Relaxed structures: InSe

In InSe, one Se atom in 16 was replaced by V or Mo. All runs used one cell of 32 atoms, in which the atoms and the lattice relaxed.

InSe (P63/mmc), relaxed in r2SCAN+rVV10 (our DFT code):
{"group": "P6_3/mmc", "cell": {"a": 4.016, "c": 17.016}, "sites": [["In", "4f", "1/3", "2/3", 0.6682], ["Se", "4f", "1/3", "2/3", 0.0936]]}

InSe (P63/mmc), relaxed in BEEF-vdW (VASP):
{"group": "P6_3/mmc", "cell": {"a": 4.125, "c": 18.112}, "sites": [["In", "4f", "1/3", "2/3", 0.6712], ["Se", "4f", "1/3", "2/3", 0.1006]]}

V substituting for Se in InSe (P63/mmc), 1 in 16, spin-polarized, relaxed in r2SCAN+rVV10 (our DFT code):
{"group": "P3m1", "cell": {"a": 8.004, "c": 16.459}, "sites": [["In", "1a", 0, 0, 0.1565], ["In", "1a", 0, 0, 0.3238], ["In", "1c", "2/3", "1/3", 0.664], ["In", "1c", "2/3", "1/3", 0.8313], ["In", "3d", 0.0019, 0.501, 0.1757], ["In", "3d", 0.1414, 0.2829, 0.6576], ["In", "3d", 0.1625, 0.325, 0.8279], ["In", "3d", 0.5029, 0.0059, 0.3464], ["Se", "1a", 0, 0, 0.9143], ["Se", "1c", "2/3", "1/3", 0.0999], ["Se", "1c", "2/3", "1/3", 0.425], ["Se", "3d", 0.003, 0.5015, 0.9059], ["Se", "3d", 0.0062, 0.5031, 0.5937], ["Se", "3d", 0.1566, 0.3131, 0.4197], ["Se", "3d", 0.1724, 0.3448, 0.0938], ["V", "1a", 0, 0, 0.523]]}

V substituting for Se in InSe (P63/mmc), 1 in 16, spin-polarized, relaxed in rVV10 (our DFT code):
{"group": "P3m1", "cell": {"a": 8.2, "c": 16.506}, "sites": [["In", "1a", 0, 0, 0.1515], ["In", "1a", 0, 0, 0.3215], ["In", "1c", "2/3", "1/3", 0.6645], ["In", "1c", "2/3", "1/3", 0.8341], ["In", "3d", 0.0019, 0.501, 0.1737], ["In", "3d", 0.1415, 0.2831, 0.6564], ["In", "3d", 0.1627, 0.3253, 0.8298], ["In", "3d", 0.5027, 0.0054, 0.3475], ["Se", "1a", 0, 0, 0.9172], ["Se", "1c", "2/3", "1/3", 0.0971], ["Se", "1c", "2/3", "1/3", 0.4264], ["Se", "3d", 0.003, 0.5015, 0.909], ["Se", "3d", 0.0052, 0.5026, 0.5931], ["Se", "3d", 0.1544, 0.3087, 0.4218], ["Se", "3d", 0.173, 0.3459, 0.0904], ["V", "1a", 0, 0, 0.5224]]}

V substituting for Se in InSe (P63/mmc), 1 in 16, spin-polarized, relaxed in BEEF-vdW (VASP) (doubtful):
{"group": "P3m1", "cell": {"a": 8.253, "c": 17.221}, "sites": [["In", "1a", 0, 0, 0.1646], ["In", "1a", 0, 0, 0.3286], ["In", "1c", "2/3", "1/3", 0.6608], ["In", "1c", "2/3", "1/3", 0.8249], ["In", "3d", 0.002, 0.501, 0.1809], ["In", "3d", 0.1462, 0.2923, 0.6549], ["In", "3d", 0.1624, 0.3248, 0.8233], ["In", "3d", 0.5014, 0.0028, 0.3491], ["Se", "1a", 0, 0, 0.9054], ["Se", "1c", "2/3", "1/3", 0.1087], ["Se", "1c", "2/3", "1/3", 0.4217], ["Se", "3d", 0.0022, 0.5011, 0.8965], ["Se", "3d", 0.0033, 0.5016, 0.5923], ["Se", "3d", 0.1557, 0.3114, 0.4203], ["Se", "3d", 0.1711, 0.3421, 0.1027], ["V", "1a", 0, 0, 0.5254]]}

Mo substituting for Se in InSe (P63/mmc), 1 in 16, spin-polarized, relaxed in r2SCAN+rVV10 (our DFT code):
{"group": "P3m1", "cell": {"a": 8.028, "c": 16.319}, "sites": [["In", "1a", 0, 0, 0.1558], ["In", "1a", 0, 0, 0.3247], ["In", "1c", "2/3", "1/3", 0.6638], ["In", "1c", "2/3", "1/3", 0.8321], ["In", "3d", 0.002, 0.501, 0.1762], ["In", "3d", 0.1421, 0.2843, 0.6544], ["In", "3d", 0.1621, 0.3242, 0.8261], ["In", "3d", 0.502, 0.004, 0.3488], ["Mo", "1a", 0, 0, 0.526], ["Se", "1a", 0, 0, 0.9134], ["Se", "1c", "2/3", "1/3", 0.0999], ["Se", "1c", "2/3", "1/3", 0.4258], ["Se", "3d", 0.0038, 0.5019, 0.5923], ["Se", "3d", 0.0048, 0.5024, 0.9048], ["Se", "3d", 0.1549, 0.3098, 0.4231], ["Se", "3d", 0.1725, 0.345, 0.0937]]}

Mo substituting for Se in InSe (P63/mmc), 1 in 16, spin-polarized, relaxed in rVV10 (our DFT code):
{"group": "P3m1", "cell": {"a": 8.235, "c": 16.359}, "sites": [["In", "1a", 0, 0, 0.1495], ["In", "1a", 0, 0, 0.3218], ["In", "1c", "2/3", "1/3", 0.6644], ["In", "1c", "2/3", "1/3", 0.8353], ["In", "3d", 0.0015, 0.5007, 0.1736], ["In", "3d", 0.1418, 0.2837, 0.6537], ["In", "3d", 0.1625, 0.325, 0.8284], ["In", "3d", 0.5017, 0.0035, 0.3499], ["Mo", "1a", 0, 0, 0.5244], ["Se", "1a", 0, 0, 0.9163], ["Se", "1c", "2/3", "1/3", 0.0961], ["Se", "1c", "2/3", "1/3", 0.4269], ["Se", "3d", 0.0033, 0.5016, 0.5928], ["Se", "3d", 0.0045, 0.5022, 0.9083], ["Se", "3d", 0.1525, 0.3051, 0.4252], ["Se", "3d", 0.173, 0.346, 0.0898]]}

Mo substituting for Se in InSe (P63/mmc), 1 in 16, spin-polarized, relaxed in BEEF-vdW (VASP):
{"group": "P3m1", "cell": {"a": 8.278, "c": 16.842}, "sites": [["In", "1a", 0, 0, 0.159], ["In", "1a", 0, 0, 0.3271], ["In", "1c", "2/3", "1/3", 0.6618], ["In", "1c", "2/3", "1/3", 0.8288], ["In", "3d", 0.0024, 0.5012, 0.1796], ["In", "3d", 0.1428, 0.2856, 0.6506], ["In", "3d", 0.162, 0.324, 0.8223], ["In", "3d", 0.501, 0.0021, 0.3525], ["Mo", "1a", 0, 0, 0.5243], ["Se", "1a", 0, 0, 0.9073], ["Se", "1c", "2/3", "1/3", 0.1062], ["Se", "1c", "2/3", "1/3", 0.4249], ["Se", "3d", 0.0019, 0.5009, 0.5923], ["Se", "3d", 0.0049, 0.5024, 0.8984], ["Se", "3d", 0.1521, 0.3043, 0.4253], ["Se", "3d", 0.1718, 0.3436, 0.0992]]}
